Relaxed structures from a DFT study of Ag on Pb's site in PbZrO3 (Pbam)

They can include metastable forms and reference structures, such as a clean host or a free molecule. Learned potentials proposed many of the starting structures, and made any amorphous part.

A periodic cell (AgO96Pb31Zr32, charge +1), relaxed in r2SCAN:
160
Lattice="0 11.8259 -8.2202 0 -11.8259 -8.2202 -11.8314 0 -8.2202" pbc="T T T"
Zr -10.293 -1.428 -22.569
O -11.564 2.723 -22.563
O -8.864 -0.004 -22.527
O -10.574 -1.813 -20.549
Ag -11.425 2.538 -20.548
O -10.074 3.995 -20.548
O -5.918 -0.018 -18.873
O -8.857 -0.01 -18.571
Zr -10.402 -7.41 -18.513
Zr -10.292 -1.427 -18.529
Zr -7.463 1.474 -18.51
O -11.57 2.726 -18.534
Zr -10.305 4.502 -18.422
O -6.087 -2.834 -18.263
O -9.045 -3.076 -18.249
O -5.711 2.805 -18.241
O -8.632 3.119 -18.181
Pb -7.575 -7.461 -16.491
O -10.08 -7.102 -16.453
Pb -10.107 -4.318 -16.512
Pb -7.142 -1.523 -16.488
Pb -4.702 1.49 -16.463
O -7.681 -4.794 -16.438
O -10.605 -1.109 -16.424
O -4.745 -1.144 -16.445
O -7.08 1.122 -16.443
Pb -10.527 1.414 -16.367
Pb -7.578 4.36 -16.39
O -10.085 4.734 -16.423
O -7.68 7.04 -16.441
Pb -10.106 7.504 -16.365
O -8.611 -8.687 -14.67
O -3.074 -3.052 -14.664
O -9.036 -3.092 -14.626
O -6.067 -2.867 -14.638
O -11.563 2.736 -14.552
O -5.711 2.791 -14.636
O -8.65 3.099 -14.645
O -2.737 3.082 -14.603
O -9.041 8.753 -14.628
Zr -10.309 -7.322 -14.456
Zr -1.574 1.386 -14.456
Zr -7.464 -10.355 -14.369
Zr -4.482 -7.393 -14.383
Zr -7.331 -4.445 -14.396
Zr -10.297 -1.487 -14.378
Zr -4.401 -1.506 -14.39
Zr -7.44 1.451 -14.382
Zr -10.403 4.417 -14.366
Zr -4.491 4.42 -14.385
Zr -7.327 7.371 -14.388
O -8.942 0.061 -14.284
O -3.07 0.057 -14.261
O -5.919 5.884 -14.253
O -5.967 -5.98 -14.21
O -0.189 -0.227 -14.229
O -8.891 -5.921 -13.966
O -2.995 -5.888 -13.994
O -5.964 -0.051 -13.992
O -8.891 5.919 -14.01
O -2.96 5.904 -13.98
Pb -7.558 -7.388 -12.35
Pb -4.745 -10.365 -12.341
O -7.212 -9.966 -12.328
O -4.314 -7.756 -12.327
Pb -1.783 -7.398 -12.328
Pb -4.111 -4.486 -12.321
Pb -10.022 -4.411 -12.324
O -7.548 -4.098 -12.329
O -1.603 -4.07 -12.328
O -10.505 -1.846 -12.329
O -4.59 -1.844 -12.328
Pb -7.068 -1.486 -12.325
Pb -1.17 -1.368 -12.327
Pb -4.755 1.44 -12.329
Pb -10.647 1.476 -12.326
O -1.339 1.529 -12.329
O -7.249 1.83 -12.329
O -10.147 4.046 -12.329
O -4.308 4.062 -12.33
Pb -7.691 4.444 -12.33
Pb -1.885 4.593 -12.331
Pb -10.013 7.365 -12.329
Pb -4.113 7.43 -12.327
O -7.538 7.718 -12.329
O -4.576 9.988 -12.329
Pb -7.043 10.349 -12.323
O -8.885 -5.926 -10.688
O -2.99 -5.891 -10.664
O -5.963 -0.048 -10.664
O -2.959 5.903 -10.677
O -8.889 5.916 -10.648
O -5.948 -5.963 -10.444
O -0.04 -5.995 -10.446
O -0.186 -0.224 -10.429
O -8.944 0.064 -10.374
O -3.068 0.054 -10.397
O -5.918 5.886 -10.406
O -0.003 5.853 -10.448
Zr -1.526 -10.363 -10.295
Zr -4.484 -7.396 -10.275
Zr -1.403 -4.471 -10.286
Zr -7.33 -4.449 -10.263
Zr -10.297 -1.488 -10.279
Zr -4.401 -1.505 -10.267
Zr -7.439 1.453 -10.275
Zr -4.491 4.419 -10.274
Zr -7.327 7.372 -10.271
Zr -1.389 7.371 -10.264
Zr -4.362 10.357 -10.268
Zr -1.574 1.386 -10.202
O -2.727 -8.702 -10.062
O -11.563 2.734 -10.113
O -2.741 3.079 -10.053
O -9.042 -3.096 -10.037
O -3.084 -3.061 -9.999
O -6.074 -2.86 -10.022
O -5.712 2.792 -10.024
O -8.651 3.099 -10.018
O -3.135 8.708 -10.047
O -0.14 8.954 -9.986
O -0.075 -2.969 -9.9
Pb -1.16 -1.553 -8.309
Pb -10.53 1.41 -8.295
O -1.131 -10.566 -8.232
Pb -1.745 -7.452 -8.22
O -4.104 -7.064 -8.214
O -1.78 -4.842 -8.214
Pb -4.145 -4.39 -8.209
Pb -7.141 -1.53 -8.172
O -10.606 -1.106 -8.234
O -4.745 -1.142 -8.213
O -7.082 1.131 -8.212
O -1.134 1.258 -8.207
Pb -4.7 1.491 -8.196
Pb -1.745 4.374 -8.22
O -4.107 4.758 -8.223
O -1.779 6.984 -8.223
Pb -4.142 7.44 -8.226
Pb -1.164 10.27 -8.124
O -0.134 -2.877 -6.454
O -0.072 8.854 -6.537
O -3.129 -3.114 -6.392
O -6.083 -2.837 -6.399
O -5.695 2.79 -6.397
O -2.721 3.127 -6.374
Zr -1.39 -4.452 -6.172
Zr -4.361 -1.472 -6.169
Zr -1.523 1.462 -6.143
Zr -1.405 7.355 -6.149
O -0.008 -5.977 -5.99
O -2.975 0.024 -6.021
O -0.043 5.829 -5.989
O -0.037 -0.052 -5.789
O -5.921 -0.02 -5.78
O -1.592 -4.118 -4.108
Pb -1.166 -1.446 -4.107
O -1.328 1.826 -4.109
O -0.034 -0.049 -2.432
O -2.966 0.015 -2.195

A periodic cell (AgO96Pb31Zr32, charge -3), relaxed in r2SCAN:
160
Lattice="0 11.8259 -8.2202 0 -11.8259 -8.2202 -11.8314 0 -8.2202" pbc="T T T"
Zr -10.267 -1.419 -22.573
Ag -9.897 1.241 -20.55
O -10.511 -1.907 -20.549
O -10.238 4.186 -20.549
O -5.824 0.083 -18.85
O -11.825 -5.917 -18.659
Zr -7.522 1.44 -18.63
O -11.825 5.913 -18.607
Zr -10.399 -7.374 -18.488
Zr -10.266 -1.419 -18.524
Zr -10.42 4.405 -18.516
O -9.128 -3.171 -18.295
O -6.18 -2.75 -18.345
O -11.65 -8.997 -18.231
O -8.583 -0.316 -18.247
O -5.807 2.886 -18.174
O -8.703 3.068 -18.181
O -11.732 2.888 -18.106
Pb -10.631 -10.282 -16.454
Pb -7.246 -1.398 -16.513
O -4.737 -1.203 -16.451
O -7.099 1.126 -16.452
O -1.188 1.117 -16.47
Pb -4.77 1.528 -16.497
Pb -7.658 4.335 -16.47
Pb -7.658 -7.49 -16.41
O -10.059 -7.034 -16.448
O -7.671 -4.735 -16.443
Pb -10.104 -4.379 -16.445
O -10.646 -1.226 -16.434
Pb -10.63 1.544 -16.425
O -10.059 4.791 -16.43
O -7.671 7.091 -16.435
Pb -10.106 7.449 -16.43
O -10.644 10.601 -16.444
O -11.731 -8.938 -14.772
O -8.701 -8.757 -14.697
O -8.713 3.046 -14.66
O -2.778 3.084 -14.665
O -9.074 -3.12 -14.619
O -3.125 -3.09 -14.631
O -11.648 2.828 -14.647
O -5.751 2.838 -14.646
O -9.127 8.656 -14.583
Zr -10.418 -7.421 -14.361
Zr -4.517 -7.388 -14.385
Zr -7.333 -4.422 -14.395
O -6.053 -2.853 -14.445
Zr -10.298 -1.483 -14.379
Zr -4.371 -1.454 -14.403
Zr -7.447 1.453 -14.382
Zr -4.488 4.434 -14.391
Zr -10.398 4.452 -14.39
Zr -7.344 7.375 -14.397
O -11.825 -5.914 -14.271
O -8.846 -0.04 -14.271
O -2.948 0.009 -14.279
Zr -1.477 1.461 -14.34
Zr -7.522 -10.385 -14.248
O -5.933 -5.923 -14.205
O -0.05 -0.09 -14.155
O -11.827 5.907 -14.219
O -5.874 5.951 -14.211
O -8.859 -5.937 -14.039
O -2.967 -5.913 -13.993
O -11.783 0.02 -14.004
O -5.888 0.014 -14.017
O -8.825 5.864 -14.003
O -2.936 5.879 -13.986
Pb -4.668 -10.397 -12.329
O -6.9 -9.846 -12.329
O -4.304 -7.756 -12.329
Pb -1.832 -7.368 -12.331
Pb -7.69 -7.278 -12.328
Pb -10.026 -4.502 -12.329
Pb -4.12 -4.4 -12.328
O -7.613 -4.123 -12.329
O -1.633 -4.056 -12.33
O -10.487 -1.852 -12.329
O -4.487 -1.761 -12.329
Pb -7.008 -1.536 -12.329
Pb -1.132 -1.44 -12.322
Pb -4.703 1.415 -12.331
Pb -10.676 1.465 -12.328
O -7.257 1.819 -12.329
O -1.528 1.795 -12.329
O -4.275 4.044 -12.329
O -10.183 4.058 -12.329
Pb -1.812 4.412 -12.33
Pb -7.715 4.458 -12.329
Pb -10.041 7.436 -12.328
Pb -4.112 7.365 -12.329
O -7.567 7.749 -12.329
O -4.583 9.999 -12.329
Pb -7.031 10.234 -12.334
O -2.966 -5.913 -10.666
O -11.784 0.021 -10.654
O -8.825 5.863 -10.655
O -2.936 5.878 -10.673
O -8.859 -5.938 -10.619
O -5.888 0.015 -10.641
O -5.933 -5.923 -10.453
O -0.047 -0.087 -10.506
O -8.847 -0.04 -10.388
O -2.945 0.005 -10.38
O -5.875 5.952 -10.448
Zr -1.536 -10.384 -10.275
Zr -4.517 -7.388 -10.273
Zr -7.334 -4.422 -10.262
Zr -1.415 -4.446 -10.278
Zr -10.298 -1.483 -10.278
Zr -4.372 -1.454 -10.255
Zr -7.447 1.453 -10.276
Zr -1.478 1.463 -10.317
Zr -4.489 4.434 -10.267
Zr -7.344 7.376 -10.261
Zr -1.421 7.37 -10.27
Zr -4.382 10.355 -10.265
O -6.054 -2.852 -10.215
O -3.2 8.674 -10.056
O -0.22 9.016 -10.078
O -2.802 -8.769 -10.04
O -9.076 -3.122 -10.04
O -3.127 -3.092 -10.03
O -0.158 -2.86 -10.044
O -5.755 2.841 -10.01
O -8.716 3.045 -9.998
O -2.782 3.081 -9.991
Pb -1.187 -1.476 -8.301
Pb -1.727 -7.498 -8.197
O -4.151 -7.024 -8.221
O -1.793 -4.769 -8.22
Pb -4.16 -4.383 -8.239
O -4.737 -1.205 -8.207
O -7.1 1.124 -8.205
O -1.187 1.115 -8.188
Pb -4.771 1.529 -8.162
Pb -1.729 4.33 -8.241
O -4.151 4.802 -8.217
O -1.793 7.055 -8.218
Pb -4.161 7.444 -8.198
Pb -7.247 -1.397 -8.145
Pb -1.186 10.349 -8.135
O -5.804 2.884 -6.485
O -3.198 -3.151 -6.382
O -0.218 -2.811 -6.359
O -8.579 -0.32 -6.409
O -2.798 3.059 -6.396
O -0.152 8.961 -6.4
O -6.181 -2.749 -6.308
Zr -1.42 -4.456 -6.167
Zr -4.38 -1.47 -6.173
Zr -1.534 1.443 -6.162
Zr -1.414 7.381 -6.16
O -2.884 -0.082 -6.008
O -5.824 0.082 -5.806
O -1.637 -4.085 -4.109
Pb -1.148 -1.518 -4.108
O -1.28 1.838 -4.109
O -2.884 -0.083 -2.212

A periodic cell (AgO96Pb31Zr32, charge -2, atomic moments summing to 0.6 μB), relaxed in r2SCAN:
160
Lattice="0 11.8259 -8.2202 0 -11.8259 -8.2202 -11.8314 0 -8.2202" pbc="T T T"
O -10.501 -1.855 -20.551
Ag -10.293 1.449 -20.55
O -10.225 4.134 -20.551
O -5.852 0.049 -18.861
O -11.829 -5.912 -18.659
O -11.816 5.927 -18.622
Zr -10.408 -7.375 -18.495
Zr -10.286 -1.438 -18.51
Zr -7.485 1.467 -18.536
Zr -10.424 4.413 -18.513
O -8.686 -0.192 -18.442
O -9.116 -3.143 -18.28
O -6.16 -2.768 -18.307
O -11.653 -8.995 -18.231
O -5.775 2.85 -18.208
O -8.708 3.082 -18.194
O -11.741 2.898 -18.12
Pb -7.182 -1.455 -16.494
O -1.19 1.109 -16.466
Pb -4.715 1.53 -16.452
Pb -10.64 -10.288 -16.448
Pb -7.668 -7.451 -16.434
O -10.054 -7.023 -16.445
O -7.688 -4.751 -16.446
Pb -10.113 -4.38 -16.445
O -10.646 -1.178 -16.435
O -4.745 -1.17 -16.45
O -7.088 1.13 -16.449
Pb -10.64 1.539 -16.435
Pb -7.668 4.375 -16.449
O -10.054 4.803 -16.437
O -7.689 7.074 -16.435
Pb -10.113 7.446 -16.435
O -11.739 -8.93 -14.761
O -8.704 -8.742 -14.686
O -11.65 2.829 -14.65
O -8.704 3.069 -14.654
O -2.788 3.076 -14.68
O -9.075 -3.111 -14.625
O -3.137 -3.089 -14.627
O -6.095 -2.817 -14.559
O -5.736 2.828 -14.637
O -9.113 8.685 -14.602
Zr -10.423 -7.414 -14.369
Zr -4.51 -7.383 -14.387
Zr -7.337 -4.426 -14.392
Zr -10.296 -1.475 -14.382
Zr -4.377 -1.456 -14.393
Zr -7.447 1.463 -14.381
Zr -4.488 4.44 -14.392
Zr -10.407 4.451 -14.388
Zr -7.346 7.383 -14.39
Zr -10.285 10.388 -14.372
Zr -7.483 -10.359 -14.346
O -11.816 -5.901 -14.26
O -8.857 -0.021 -14.253
O -2.966 0.018 -14.282
Zr -1.487 1.469 -14.345
O -5.926 -5.913 -14.222
O -11.829 5.912 -14.223
O -5.891 5.941 -14.215
O -0.051 -0.069 -14.118
O -8.862 -5.931 -14.011
O -2.969 -5.911 -13.997
O -11.799 0.017 -13.998
O -5.903 0.012 -14.01
O -8.843 5.883 -14
O -2.937 5.883 -13.991
Pb -4.737 -10.387 -12.332
O -7.114 -9.987 -12.331
O -4.307 -7.746 -12.331
Pb -1.823 -7.369 -12.332
Pb -7.721 -7.318 -12.331
Pb -10.038 -4.48 -12.331
Pb -4.116 -4.427 -12.33
O -7.575 -4.096 -12.33
O -1.633 -4.065 -12.331
O -10.495 -1.845 -12.331
O -4.548 -1.797 -12.33
Pb -7.043 -1.487 -12.33
Pb -1.122 -1.396 -12.33
Pb -4.699 1.446 -12.331
Pb -10.672 1.46 -12.331
O -7.262 1.827 -12.331
O -1.547 1.799 -12.331
O -4.267 4.049 -12.331
O -10.193 4.066 -12.331
Pb -1.812 4.425 -12.332
Pb -7.717 4.455 -12.331
Pb -10.036 7.427 -12.33
Pb -4.112 7.377 -12.33
O -7.562 7.762 -12.331
O -4.593 9.991 -12.331
Pb -7.049 10.306 -12.328
O -8.862 -5.932 -10.65
O -2.968 -5.912 -10.664
O -11.799 0.018 -10.664
O -5.903 0.012 -10.651
O -8.842 5.882 -10.662
O -2.936 5.882 -10.671
O -0.049 -0.067 -10.544
O -5.926 -5.912 -10.439
O -8.857 -0.022 -10.407
O -2.965 0.017 -10.379
O -5.89 5.943 -10.447
Zr -1.54 -10.37 -10.278
Zr -4.511 -7.384 -10.274
Zr -7.338 -4.426 -10.269
Zr -1.419 -4.441 -10.281
Zr -10.297 -1.475 -10.28
Zr -4.377 -1.456 -10.267
Zr -7.448 1.463 -10.28
Zr -1.488 1.469 -10.316
Zr -4.488 4.44 -10.27
Zr -7.346 7.383 -10.272
Zr -1.419 7.379 -10.272
Zr -4.378 10.359 -10.273
O -6.098 -2.815 -10.101
O -3.188 8.688 -10.058
O -0.213 9.023 -10.062
O -2.794 -8.755 -10.03
O -9.078 -3.112 -10.037
O -3.14 -3.091 -10.034
O -0.161 -2.858 -10.029
O -5.739 2.83 -10.025
O -8.707 3.066 -10.006
O -2.791 3.074 -9.98
Pb -1.197 -1.482 -8.283
Pb -1.726 -7.484 -8.199
O -4.159 -7.025 -8.222
O -1.791 -4.768 -8.221
Pb -4.166 -4.386 -8.233
Pb -7.18 -1.456 -8.168
O -10.646 -1.178 -8.227
O -4.745 -1.168 -8.212
O -7.088 1.13 -8.212
O -1.189 1.109 -8.196
Pb -4.715 1.53 -8.211
Pb -1.726 4.342 -8.244
O -4.159 4.802 -8.22
O -1.791 7.059 -8.22
Pb -4.166 7.44 -8.206
Pb -1.197 10.345 -8.156
O -5.772 2.849 -6.452
O -3.183 -3.135 -6.385
O -6.156 -2.771 -6.355
O -0.209 -2.806 -6.381
O -2.79 3.074 -6.411
O -0.158 8.967 -6.412
Zr -1.419 -4.447 -6.17
Zr -4.377 -1.467 -6.168
O -8.69 -0.186 -6.219
Zr -1.539 1.456 -6.164
Zr -1.418 7.386 -6.16
O -2.909 -0.054 -6.003
O -5.853 0.047 -5.801
O -1.633 -4.083 -4.111
Pb -1.151 -1.493 -4.109
O -1.295 1.847 -4.111
O -2.907 -0.056 -2.219

A periodic cell (AgO96Pb31Zr32, atomic moments summing to 0.9 μB), relaxed in r2SCAN:
160
Lattice="0 11.8259 -8.2202 0 -11.8259 -8.2202 -11.8314 0 -8.2202" pbc="T T T"
O -8.844 -0.008 -22.464
O -11.756 0.115 -22.107
Ag -10.802 1.736 -20.99
O -10.49 -1.877 -20.543
O -10.172 3.823 -20.545
O -5.877 0.018 -18.876
O -11.781 0.055 -18.875
O -11.785 5.914 -18.69
O -11.815 -5.898 -18.642
O -8.764 -0.075 -18.601
Zr -10.408 -7.382 -18.49
Zr -10.285 -1.407 -18.521
Zr -7.449 1.47 -18.497
Zr -10.395 4.401 -18.493
O -9.086 -3.109 -18.254
O -6.125 -2.803 -18.259
O -11.643 -9.003 -18.235
O -5.727 2.827 -18.236
O -8.692 3.071 -18.189
O -11.734 2.897 -18.137
Pb -10.611 -10.329 -16.467
Pb -7.634 -7.458 -16.463
Pb -10.096 -4.338 -16.464
Pb -7.143 -1.514 -16.45
O -10.062 -7.056 -16.42
O -7.712 -4.78 -16.423
O -10.65 -1.165 -16.438
O -4.744 -1.156 -16.437
O -7.077 1.126 -16.43
O -1.157 1.123 -16.421
Pb -10.633 1.526 -16.444
Pb -4.702 1.524 -16.443
Pb -7.654 4.37 -16.417
O -10.053 4.78 -16.44
O -7.712 7.046 -16.438
Pb -10.09 7.43 -16.423
O -8.661 -8.726 -14.659
O -2.781 3.086 -14.68
O -11.654 -9 -14.597
O -9.076 -3.11 -14.616
O -3.161 -3.113 -14.625
O -6.114 -2.831 -14.604
O -0.22 -2.746 -14.601
O -11.637 2.818 -14.625
O -5.722 2.821 -14.627
O -8.68 3.094 -14.618
O -9.07 8.74 -14.62
Zr -7.446 -10.357 -14.377
Zr -4.485 -7.374 -14.382
Zr -10.358 -7.349 -14.39
Zr -7.345 -4.445 -14.369
Zr -10.294 -1.468 -14.379
Zr -4.39 -1.488 -14.382
Zr -7.443 1.462 -14.371
Zr -1.591 1.463 -14.37
Zr -4.49 4.449 -14.379
Zr -10.41 4.455 -14.376
Zr -7.339 7.38 -14.373
O -2.931 -0.047 -14.274
Zr -10.277 10.37 -14.348
O -11.806 -5.927 -14.173
O -5.93 -5.924 -14.213
O -8.865 -0.006 -14.228
O -11.814 5.941 -14.222
O -5.913 5.914 -14.23
O -2.946 -5.905 -13.998
O -11.82 0.004 -13.992
O -5.902 0 -14
O -8.866 5.907 -14.005
O -2.938 5.894 -13.998
O -8.881 -5.947 -13.925
Pb -4.742 -10.369 -12.33
O -7.23 -9.986 -12.323
O -4.276 -7.744 -12.324
Pb -7.667 -7.401 -12.317
Pb -1.8 -7.375 -12.34
Pb -10.042 -4.41 -12.292
Pb -4.107 -4.442 -12.317
O -7.553 -4.061 -12.319
O -1.634 -4.067 -12.321
O -10.487 -1.82 -12.312
O -4.579 -1.835 -12.32
Pb -7.057 -1.471 -12.31
Pb -1.124 -1.43 -12.264
Pb -10.673 1.464 -12.337
Pb -4.737 1.474 -12.318
O -7.238 1.83 -12.318
O -1.586 1.851 -12.334
O -10.203 4.078 -12.322
O -4.271 4.065 -12.325
Pb -7.718 4.445 -12.331
Pb -1.799 4.438 -12.322
Pb -10.035 7.394 -12.294
Pb -4.099 7.388 -12.316
O -7.548 7.742 -12.32
O -4.581 9.975 -12.319
Pb -7.068 10.363 -12.304
O -8.872 -5.958 -10.703
O -2.941 -5.924 -10.649
O -11.816 0.008 -10.633
O -5.894 0.005 -10.634
O -8.86 5.896 -10.636
O -2.931 5.891 -10.637
O -5.916 -5.916 -10.429
O -8.862 -0.013 -10.39
O -2.915 -0.042 -10.383
O -5.902 5.921 -10.415
Zr -1.528 -10.36 -10.268
Zr -4.49 -7.38 -10.273
Zr -7.341 -4.452 -10.274
Zr -1.418 -4.437 -10.27
Zr -10.295 -1.465 -10.256
Zr -4.366 -1.467 -10.265
Zr -7.444 1.46 -10.266
Zr -1.492 1.472 -10.313
Zr -4.484 4.44 -10.265
Zr -7.336 7.376 -10.265
Zr -1.398 7.358 -10.275
Zr -4.372 10.352 -10.268
O -0.217 -2.78 -10.062
O -2.767 -8.737 -10.006
O -9.091 -3.125 -10.033
O -3.161 -3.118 -10.024
O -6.119 -2.824 -10.028
O -5.734 2.826 -10.017
O -8.69 3.08 -10.013
O -2.796 3.071 -9.965
O -3.149 8.71 -10.043
O -0.19 9.01 -10.036
Pb -1.752 -7.436 -8.233
O -4.131 -7.027 -8.218
O -1.764 -4.773 -8.208
Pb -4.173 -4.38 -8.204
Pb -7.123 -1.526 -8.211
Pb -1.221 -1.504 -8.221
O -4.734 -1.156 -8.207
O -10.67 -1.119 -8.193
O -7.08 1.132 -8.212
O -1.179 1.101 -8.197
Pb -4.683 1.53 -8.219
Pb -1.728 4.351 -8.232
O -4.152 4.793 -8.21
O -1.754 7.082 -8.217
Pb -4.161 7.43 -8.221
Pb -1.236 10.28 -8.242
O -3.147 -3.113 -6.384
O -6.108 -2.822 -6.403
O -0.193 -2.812 -6.374
O -5.712 2.823 -6.408
O -2.765 3.087 -6.409
Zr -1.404 -4.453 -6.151
Zr -1.537 1.46 -6.159
Zr -1.416 7.403 -6.151
Zr -4.378 -1.479 -6.149
O -2.951 -0.014 -5.989
O -5.896 0.006 -5.769
O -1.628 -4.078 -4.101
Pb -1.15 -1.478 -4.108
O -1.319 1.831 -4.097
O -2.937 -0.015 -2.193

A periodic cell (AgO48Pb15Zr16, atomic moments summing to 0.9 μB), relaxed in r2SCAN:
80
Lattice="-5.9157 0 8.2202 5.9157 0 8.2202 0 11.8259 0" pbc="T T T"
O -0.061 8.864 1.71
O 0.243 2.746 1.931
Zr -1.386 7.378 2.036
O -0.028 5.824 2.19
O -0.181 11.612 2.212
O -1.443 1.479 4.09
Ag 0.555 2.31 4.088
O 1.776 4.047 4.089
Pb -1.843 4.553 4.089
Pb 1.825 7.426 4.111
O -1.6 7.703 4.092
O 1.27 10.025 4.092
Pb -1.147 10.5 4.097
O -2.947 5.888 5.74
O 2.946 5.92 5.757
O 2.966 0.007 6.031
O -0.007 5.844 5.984
O -0.165 11.626 5.969
O -3.053 0.062 6.138
Zr 4.364 1.484 6.121
Zr -4.398 10.347 6.147
Zr 1.55 10.402 6.123
Zr -1.545 1.425 6.197
O 0.232 2.758 6.238
Zr 1.5 4.467 6.181
Zr -1.383 7.375 6.15
O -2.752 3.083 6.391
O 3.191 3.128 6.439
O -3.093 8.75 6.372
O 2.784 8.739 6.357
O -0.075 8.877 6.474
Pb -1.171 10.317 8.098
O -1.147 1.199 8.228
O 4.763 1.182 8.177
Pb -4.658 1.458 8.156
Pb 1.267 1.457 8.248
Pb -1.703 4.385 8.155
Pb 4.21 4.382 8.245
O -4.127 4.759 8.197
O 1.779 4.762 8.208
O -1.775 7.01 8.202
O 4.142 7.016 8.201
Pb -4.171 7.515 8.228
Pb 1.747 7.514 8.181
O -4.712 10.693 8.198
O 1.21 10.697 8.205
Pb 4.744 10.315 8.311
O 3.177 3.09 10.013
O -2.701 3.151 9.985
O -3.11 8.757 10.031
O 2.842 8.768 10.02
O -0.111 8.939 9.977
O 0.258 2.753 10.07
Zr 4.37 1.42 10.206
Zr -4.421 4.472 10.222
Zr -1.408 7.394 10.25
O 2.833 0.088 10.272
Zr -1.557 1.477 10.28
Zr 1.418 4.433 10.258
Zr 1.517 10.338 10.259
Zr -4.368 10.398 10.281
O -2.975 0.03 10.363
O -0.05 5.845 10.406
O -2.986 5.933 10.645
O 2.957 5.895 10.666
O -0.049 11.778 10.651
Pb 1.174 1.488 12.283
O -1.305 1.862 12.311
O 1.625 4.066 12.312
Pb -1.705 4.475 12.29
Pb 1.834 7.423 12.336
O -1.611 7.728 12.311
O 1.348 9.996 12.312
Pb -1.171 10.403 12.332
O -0.034 11.79 13.973
O -0.019 5.873 14.216
Zr 1.418 4.426 14.364
Zr -1.404 7.389 14.376
O 0.227 2.781 14.581
O -0.13 8.957 14.627

A periodic cell (AgO48Pb15Zr16, atomic moments summing to 0.9 μB), relaxed in r2SCAN:
80
Lattice="-5.9157 0 8.2202 5.9157 0 8.2202 0 11.8259 0" pbc="T T T"
O 0.112 2.896 1.682
O -0.152 8.977 1.83
Zr 1.451 4.407 2.048
Zr -1.389 7.373 2.041
Zr -1.467 1.464 2.087
O 0.041 5.898 2.236
O -0.004 11.798 2.337
Pb 1.804 7.437 4.048
O -1.516 1.834 4.109
O 1.666 3.834 4.107
Pb -1.8 4.479 4.085
O -1.622 7.747 4.096
O 1.349 9.973 4.095
Pb -1.098 10.403 4.09
Ag 1.076 1.785 4.59
O 0.142 0.152 5.668
O 2.999 5.87 5.71
O -2.886 5.867 5.793
O 0.068 5.973 5.974
O 3.053 11.762 6.016
Zr 4.398 1.468 6.145
Zr -1.398 7.409 6.15
Zr 1.575 10.369 6.133
O -2.838 11.722 6.062
Zr -1.566 1.467 6.156
Zr 1.486 4.512 6.176
Zr -4.368 10.356 6.154
O -3.182 8.672 6.348
O -0.238 9.111 6.331
O 0.143 2.89 6.408
O 3.117 3.048 6.446
O 2.741 8.702 6.373
O -2.822 3.039 6.464
O -1.124 1.104 8.199
O 4.746 1.11 8.19
Pb -4.717 1.542 8.186
Pb 4.219 4.316 8.248
Pb -1.748 4.39 8.18
O -4.129 4.807 8.222
O 1.759 4.807 8.2
O -1.766 7.07 8.209
O 4.145 7.07 8.201
Pb -4.174 7.472 8.227
Pb 1.766 7.466 8.241
O -4.704 10.617 8.205
O 1.179 10.677 8.186
Pb 1.263 1.52 8.268
Pb -1.229 10.325 8.267
Pb 4.735 10.356 8.263
O -2.766 3.068 9.947
O 0.21 2.809 10.037
O 3.131 3.064 9.97
O 2.793 8.727 10.031
O -0.167 8.992 10.044
O -3.161 8.694 10.062
O 2.973 0.006 10.344
Zr -1.532 1.462 10.264
Zr 1.446 4.452 10.263
Zr -1.412 7.382 10.272
Zr -4.363 10.407 10.287
Zr 1.56 10.369 10.256
O -0.007 5.892 10.418
O -2.849 11.745 10.35
O 0.049 0.013 10.617
O 2.989 5.889 10.633
O -2.937 5.855 10.695
Pb 1.184 1.47 12.263
O -1.31 1.825 12.307
O 1.647 4.074 12.324
Pb -1.736 4.466 12.302
Pb 1.84 7.426 12.346
O -1.622 7.769 12.316
O 1.369 9.999 12.307
Pb -1.124 10.367 12.336
O 0.088 0.047 14.007
O 0.037 5.951 14.209
Zr 1.432 4.467 14.373
Zr -1.411 7.398 14.369
O -0.206 9.036 14.557
O 0.157 2.88 14.657

A periodic cell (AgO48Pb15Zr16, atomic moments summing to 0.9 μB), relaxed in r2SCAN:
80
Lattice="-5.9157 0 8.2202 5.9157 0 8.2202 0 11.8259 0" pbc="T T T"
O -0.082 8.855 1.763
O 0.284 2.647 2.028
Zr 1.452 4.425 2.1
Zr -1.424 7.359 2.079
Zr 1.519 10.346 2.116
O -0.099 5.761 2.243
O -0.141 11.673 2.35
Ag 0.8 1.539 3.934
Pb -1.819 4.429 4.004
O -1.581 1.733 4.121
O 1.66 3.948 4.148
O -1.63 7.741 4.127
O 1.316 9.95 4.135
Pb 1.786 7.39 4.241
Pb -1.18 10.318 4.252
O 0.229 0.231 5.682
O -2.874 5.826 5.826
O 3.021 5.831 5.808
O 0.138 6.022 6.025
O -2.745 11.633 6.128
O 3.16 11.65 6.086
Zr -1.515 1.484 6.189
Zr 4.396 1.467 6.161
Zr 1.425 4.39 6.164
Zr -1.406 7.35 6.194
Zr -4.354 10.36 6.196
Zr 1.571 10.398 6.161
O -0.299 9.13 6.327
O -3.221 8.628 6.374
O 2.692 8.656 6.362
O -2.878 2.959 6.517
O 0.01 2.965 6.542
O 3.064 2.994 6.477
O -1.154 1.048 8.241
O 4.752 1.172 8.233
Pb -4.69 1.497 8.214
Pb 1.22 1.498 8.22
Pb -1.743 4.361 8.202
Pb 4.154 4.362 8.196
O 1.783 4.774 8.236
O 4.13 7.022 8.229
O -1.76 7.072 8.236
Pb 1.746 7.42 8.239
O -4.711 10.651 8.236
O 1.135 10.665 8.194
O -4.203 4.715 8.263
Pb -4.182 7.453 8.288
Pb -1.279 10.282 8.281
Pb 4.724 10.284 8.301
O -2.712 3.096 10.03
O -3.103 8.751 10.041
O 2.848 8.773 10.009
O -0.118 8.907 10.05
O 0.247 2.737 10.076
O 3.206 3.123 10.062
O 2.808 0.072 10.318
Zr -1.561 1.413 10.298
Zr 4.327 1.392 10.262
Zr 1.407 4.445 10.281
Zr -1.438 7.371 10.31
Zr 1.499 10.303 10.279
O -3.021 0.018 10.405
O -0.089 5.809 10.431
O -3.004 5.889 10.683
O 2.923 5.909 10.678
O -0.047 11.755 10.671
Pb 1.175 1.454 12.221
O -1.323 1.805 12.339
O 1.628 4.043 12.343
Pb -1.79 4.42 12.29
O 1.393 9.985 12.347
O -1.626 7.721 12.356
Pb 1.802 7.381 12.458
Pb -1.145 10.348 12.461
O 0.113 0.045 14.04
O 0.09 5.97 14.249
Zr 1.431 4.41 14.401
Zr -1.407 7.346 14.403
O -0.232 9.038 14.594
O 0.111 2.873 14.661
